Relaxed structures: CuAlSSe

In CuAlSSe, one Al atom in 8 was replaced by Ga, Ge or Sn. All runs used one cell of 32 atoms, in which the atoms and the lattice relaxed.

CuAlSSe (I212121), relaxed in r2SCAN+rVV10:
{"group": "I2_12_12_1", "cell": {"a": 5.416, "b": 5.425, "c": 10.734}, "sites": [["Al", "4c", 0, 0.25, 0.8796], ["Cu", "4c", 0, 0.25, 0.3896], ["S", "4b", 0.25, 0.4894, 0], ["Se", "4a", 0.2467, 0, 0.25]]}

Ga substituting for Al in CuAlSSe (I212121), 1 in 8, relaxed in r2SCAN:
32
Lattice="-5.451 -5.4363 0 -5.4516 5.437 0 5.4513 -0.0003 -10.7692" pbc="T T T"
Se -1.36 -2.706 -10.766
Se 1.36 -0.013 -10.766
Ga -2.726 1.359 -9.391
Al 2.726 1.359 -9.372
Cu 0 4.077 -9.27
Cu 0 -1.359 -9.25
S -4.024 -2.716 -8.077
S -1.406 -0.003 -8.062
S 4.024 -0.002 -8.077
S -4.046 2.721 -8.062
Cu -5.462 1.363 -6.88
Cu 0.01 1.356 -6.88
Al -2.723 -1.355 -6.783
Al -2.728 4.074 -6.783
Se -1.369 -2.729 -5.379
Se -4.091 0.013 -5.387
Se 1.369 0.01 -5.379
Se -1.361 2.706 -5.387
Al -5.451 -1.359 -3.991
Al 0 -1.359 -3.989
Cu -2.725 -4.077 -3.875
Cu -2.726 1.359 -3.889
S -4.153 -2.716 -2.691
S -6.749 -0.001 -2.691
S -1.302 0.002 -2.697
S -4.15 2.716 -2.697
Cu -8.176 -1.363 -1.505
Cu -2.726 -1.355 -1.505
Al -5.455 -4.075 -1.399
Al -5.448 1.357 -1.399
Se -9.55 -0.031 -0.015
Se -6.804 2.751 -0.015

Ga substituting for Al in CuAlSSe (I212121), 1 in 8, relaxed in PBEsol:
32
Lattice="-5.4014 -5.4053 0 -5.4018 5.4057 0 5.4016 -0.0002 -10.7502" pbc="T T T"
Se -1.348 -2.662 -10.746
Se 1.348 -0.041 -10.746
Ga -2.701 1.351 -9.376
Al 2.701 1.351 -9.354
Cu 0 4.054 -9.253
Cu 0 -1.351 -9.233
S -4.017 -2.7 -8.062
S 4.017 -0.003 -8.062
S -1.365 0.001 -8.049
S -4.037 2.702 -8.049
Cu 0.014 1.348 -6.866
Cu -5.415 1.355 -6.866
Al -2.698 -1.346 -6.773
Al -2.704 4.049 -6.773
Se -1.358 -2.739 -5.369
Se -4.054 0.041 -5.378
Se 1.358 0.037 -5.369
Se -1.347 2.662 -5.378
Al -5.402 -1.351 -3.983
Al 0 -1.351 -3.981
Cu -2.701 -4.054 -3.867
Cu -2.701 1.351 -3.883
S -4.086 -2.701 -2.686
S -6.717 -0.001 -2.686
S -1.32 0.002 -2.692
S -4.082 2.701 -2.692
Cu -8.101 -1.356 -1.502
Cu -2.702 -1.347 -1.502
Al -5.406 -4.052 -1.397
Al -5.397 1.35 -1.397
Se -9.462 -0.058 -0.015
Se -6.743 2.762 -0.015

Ga substituting for Al in CuAlSSe (I212121), 1 in 8, relaxed in r2SCAN+rVV10:
32
Lattice="-5.4289 -5.4157 0 -5.4295 5.4163 0 5.4292 -0.0003 -10.7372" pbc="T T T"
Se -1.355 -2.69 -10.734
Se 1.355 -0.019 -10.734
Ga -2.715 1.354 -9.363
Al 2.715 1.354 -9.344
Cu 0 -1.354 -9.223
Cu 0 4.062 -9.24
S -4.012 -2.705 -8.053
S 4.012 -0.003 -8.053
S -1.396 -0.002 -8.039
S -4.033 2.71 -8.039
Cu -5.44 1.357 -6.86
Cu 0.011 1.351 -6.86
Al -2.712 -1.349 -6.762
Al -2.717 4.058 -6.762
Se -1.364 -2.724 -5.363
Se -4.074 0.019 -5.371
Se 1.364 0.016 -5.363
Se -1.355 2.69 -5.371
Al -5.429 -1.354 -3.979
Al 0 -1.354 -3.977
Cu -2.714 -4.062 -3.863
Cu -2.715 1.354 -3.876
S -4.131 -2.706 -2.683
S -6.727 -0.001 -2.683
S -1.301 0.002 -2.688
S -4.129 2.706 -2.688
Cu -8.143 -1.357 -1.501
Cu -2.716 -1.35 -1.501
Al -5.432 -4.059 -1.393
Al -5.426 1.352 -1.393
Se -9.511 -0.037 -0.014
Se -6.777 2.746 -0.014

Ge substituting for Al in CuAlSSe (I212121), 1 in 8, relaxed in r2SCAN:
32
Lattice="-5.4502 -5.4449 0 -5.4748 5.4695 0 5.4625 -0.0123 -10.8268" pbc="T T T"
Ge -2.734 1.37 -9.416
Al 2.728 1.358 -9.423
Cu 0.003 -1.364 -9.325
Cu -0.009 4.093 -9.292
S -4.018 -2.725 -8.116
S 4.025 -0.004 -8.116
S 1.334 -2.645 -8.044
S -1.328 -0.084 -8.044
Cu -5.478 1.384 -6.898
Cu 0.009 1.357 -6.898
Al -2.7 -1.398 -6.794
Al -2.768 4.138 -6.794
Se -1.37 -2.768 -5.364
Se -4.095 -0.002 -5.441
Se 1.376 0.039 -5.364
Se -1.374 2.742 -5.441
Al -5.459 -1.352 -4.015
Al 0.003 -1.364 -4.008
Cu -2.734 1.37 -3.967
Cu -2.722 -4.087 -3.837
S -1.332 0.012 -2.756
S -4.136 2.729 -2.756
S -4.175 -2.714 -2.695
S -6.744 0.01 -2.695
Cu -8.193 -1.351 -1.524
Cu -2.726 -1.353 -1.524
Al -5.49 -4.096 -1.431
Al -5.429 1.392 -1.431
Se -9.632 -0.07 -0.074
Se -6.761 2.835 -0.074
Se -6.824 -2.71 -0.01
Se -4.095 0.006 -0.01

Ge substituting for Al in CuAlSSe (I212121), 1 in 8, relaxed in PBEsol:
32
Lattice="-5.4016 -5.411 0 -5.4217 5.4312 0 5.4117 -0.0101 -10.8076" pbc="T T T"
Ge -2.708 1.36 -9.42
Al 2.703 1.35 -9.407
Cu 0.003 -1.355 -9.313
Cu -0.008 4.066 -9.251
S -4.008 -2.709 -8.097
S 4.013 -0.001 -8.097
S 1.305 -2.642 -8.04
S -1.3 -0.068 -8.04
Cu 0.013 1.35 -6.888
Cu -5.43 1.371 -6.888
Al -2.674 -1.384 -6.783
Al -2.743 4.104 -6.783
Se -1.356 -2.776 -5.357
Se -4.061 0.025 -5.431
Se 1.361 0.065 -5.357
Se -1.356 2.696 -5.431
Al 0.003 -1.355 -3.999
Al -5.409 -1.345 -4.003
Cu -2.708 1.36 -3.964
Cu -2.698 -4.061 -3.832
S -1.353 0.011 -2.753
S -4.064 2.71 -2.753
S -4.107 -2.7 -2.685
S -6.712 0.01 -2.685
Cu -8.116 -1.346 -1.521
Cu -2.702 -1.344 -1.521
Al -5.443 -4.076 -1.428
Al -5.375 1.386 -1.428
Se -9.553 -0.109 -0.068
Se -6.687 2.85 -0.068
Se -6.762 -2.666 -0.009
Se -4.056 -0.024 -0.009

Ge substituting for Al in CuAlSSe (I212121), 1 in 8, relaxed in r2SCAN+rVV10:
32
Lattice="-5.4199 -5.4233 0 -5.4571 5.4606 0 5.4385 -0.0186 -10.7837" pbc="T T T"
Al 2.715 1.351 -9.384
Cu 0.005 -1.36 -9.314
Ge -2.724 1.37 -9.343
Cu -0.014 4.081 -9.268
S -4.004 -2.711 -8.088
S 4.013 -0.01 -8.088
S 1.311 -2.624 -8.016
S -1.302 -0.097 -8.016
Cu -5.455 1.384 -6.87
Cu 0.007 1.356 -6.87
Al -2.681 -1.395 -6.767
Al -2.767 4.135 -6.767
Se -4.071 0.009 -5.424
Se -1.377 2.731 -5.424
Se -1.36 -2.768 -5.34
Se 1.369 0.047 -5.34
Al 0.005 -1.36 -3.991
Al -5.434 -1.342 -4.006
Cu -2.724 1.37 -3.943
Cu -2.705 -4.072 -3.813
S -4.15 -2.698 -2.687
S -6.718 0.014 -2.687
S -1.327 0.012 -2.741
S -4.121 2.727 -2.741
Cu -8.158 -1.336 -1.517
Cu -2.71 -1.348 -1.517
Al -5.455 -4.075 -1.422
Al -5.413 1.391 -1.422
Se -9.573 -0.045 -0.066
Se -6.752 2.822 -0.066
Se -6.796 -2.691 -0.017
Se -4.072 0.007 -0.017

Sn substituting for Al in CuAlSSe (I212121), 1 in 8, relaxed in r2SCAN:
32
Lattice="-5.4629 -5.4602 0 -5.4869 5.4842 0 5.4749 -0.012 -10.9168" pbc="T T T"
Sn -2.74 1.374 -9.502
Al 2.734 1.362 -9.503
Cu 0.003 -1.368 -9.432
Cu -0.009 4.104 -9.336
S -4.02 -2.734 -8.181
S 4.026 -0.002 -8.181
S 1.275 -2.585 -8.012
S -1.269 -0.151 -8.012
Cu -5.528 1.381 -6.923
Cu 0.047 1.367 -6.923
Al -2.7 -1.435 -6.816
Al -2.781 4.184 -6.816
Se -4.115 -0.018 -5.5
Se -1.366 2.766 -5.5
Se -1.387 -2.795 -5.36
Se 1.393 0.059 -5.36
Cu -2.74 1.374 -4.064
Al -5.472 -1.356 -4.049
Al 0.003 -1.368 -4.041
Cu -2.728 -4.098 -3.81
S -1.356 0.029 -2.826
S -4.125 2.719 -2.826
S -4.2 -2.712 -2.706
S -6.744 0 -2.706
Cu -8.2 -1.388 -1.567
Cu -2.744 -1.324 -1.567
Al -5.536 -4.112 -1.475
Al -5.408 1.4 -1.475
Se -9.729 -0.142 -0.172
Se -6.702 2.914 -0.172
Se -6.839 -2.724 -0.011
Se -4.104 0.012 -0.011

Sn substituting for Al in CuAlSSe (I212121), 1 in 8, relaxed in PBEsol:
32
Lattice="-5.413 -5.4263 0 -5.4338 5.4472 0 5.4234 -0.0104 -10.8919" pbc="T T T"
Sn -2.714 1.364 -9.503
Al 2.709 1.354 -9.481
Cu 0.003 -1.359 -9.412
Cu -0.008 4.078 -9.293
S -4.01 -2.717 -8.159
S 4.015 -0.001 -8.159
S 1.243 -2.583 -8.004
S -1.237 -0.136 -8.004
Cu -5.483 1.371 -6.91
Cu 0.054 1.358 -6.91
Al -2.675 -1.42 -6.803
Al -2.754 4.149 -6.803
Se -4.082 0.011 -5.49
Se -1.347 2.718 -5.49
Se -1.376 -2.802 -5.35
Se 1.381 0.083 -5.35
Cu -2.714 1.364 -4.058
Al 0.003 -1.359 -4.028
Al -5.421 -1.349 -4.035
Cu -2.704 -4.072 -3.8
S -1.375 0.03 -2.821
S -4.054 2.699 -2.821
S -4.129 -2.696 -2.693
S -6.713 -0.002 -2.693
Cu -8.121 -1.387 -1.563
Cu -2.72 -1.311 -1.563
Al -5.486 -4.088 -1.47
Al -5.356 1.391 -1.47
Se -9.649 -0.184 -0.167
Se -6.626 2.934 -0.167
Se -6.776 -2.679 -0.009
Se -4.066 -0.018 -0.009

Sn substituting for Al in CuAlSSe (I212121), 1 in 8, relaxed in r2SCAN+rVV10:
32
Lattice="-5.4406 -5.44 0 -5.4626 5.462 0 5.4516 -0.011 -10.8838" pbc="T T T"
Sn -2.729 1.368 -9.476
Al 2.723 1.357 -9.475
Cu 0.003 -1.363 -9.409
Cu -0.008 4.088 -9.302
S -4.007 -2.723 -8.157
S 4.013 -0.002 -8.157
S 1.265 -2.577 -7.989
S -1.26 -0.148 -7.989
Cu -5.506 1.372 -6.903
Cu 0.049 1.364 -6.903
Al -2.689 -1.43 -6.795
Al -2.769 4.167 -6.795
Se -4.098 -0.013 -5.485
Se -1.359 2.75 -5.485
Se -1.383 -2.791 -5.343
Se 1.388 0.065 -5.343
Cu -2.729 1.368 -4.054
Al -5.449 -1.352 -4.037
Al 0.003 -1.363 -4.029
Cu -2.718 -4.083 -3.793
S -1.355 0.029 -2.818
S -4.102 2.707 -2.818
S -4.178 -2.702 -2.695
S -6.719 -0.002 -2.695
Cu -8.163 -1.386 -1.563
Cu -2.735 -1.317 -1.563
Al -5.513 -4.097 -1.469
Al -5.384 1.393 -1.469
Se -9.688 -0.151 -0.17
Se -6.672 2.91 -0.17
Se -6.811 -2.709 -0.01
Se -4.087 0.006 -0.01
